Crystal record: TiVMoN3 (P3m1)

The starting structure is that of TiN (Fm-3m), with 1/3 of the Ti replaced by Mo and 1/3 of the Ti replaced by V in one ordered arrangement.

How was it computed?
VASP relaxed the cell in PBE, with PBE PAW potentials (N, Ti_sv, V_sv, Mo_sv), a 520 eV cutoff, Gaussian smearing of 0.1 eV. A copy was also relaxed with the machine-learned potential PET-OMAD-S.

Computing times, on virtual CPUs of a shared server
Method | k-points | One run
PBE (VASP) | 14×14×5 | not given
r2SCAN (Quantum ESPRESSO) | 14×14×5 | 6.1 min on 4 CPUs
PET-OMAD-S | n/a | under 1 s on 1 CPU
One run is the wall time to compute the 6-atom cell from scratch, at fixed geometry with those k-points, plus any analysis of its bands, orbitals and charges, which differs between methods.

A machine-learned potential finds that this structure, once disturbed, distorts and gains at least 46 meV per atom. The density of states is a broadened average over interpolated bands, and can be 20% or more from the value at the Fermi level itself. The k-mesh alone can make changes of about 3% in the density of states, so its trend here is hardly resolved.

What does the calculation predict?
Property | Method and value
Formation energy (eV/atom) | PBE gives −0.965, PET-OMAD-S gives −1.153
Volume per atom (Å³) | PBE gives 9.48, PET-OMAD-S gives 9.17
Bulk modulus (GPa) | PET-OMAD-S gives 299
Density of states at E_F (states/eV per atom) | PBE gives 0.54

It has no band gap in PBE, and the states at the Fermi level are mainly V d and Mo d.

What is known of its stability?
At 0 K, PET-OMAD-S finds it unstable, with imaginary vibration in a supercell of 24 atoms (down to 291i cm⁻¹).

Where are the atoms?
Trigonal, P3m1 (No. 156), with a = 2.950 Å, c = 7.546 Å
N 1b (1/3, 2/3, 0.849), 1a (0, 0, 0.487), 1c (2/3, 1/3, 0.163)
Ti 1b (1/3, 2/3, 0.320)
V 1a (0, 0, 0.015)
Mo 1c (2/3, 1/3, 0.666)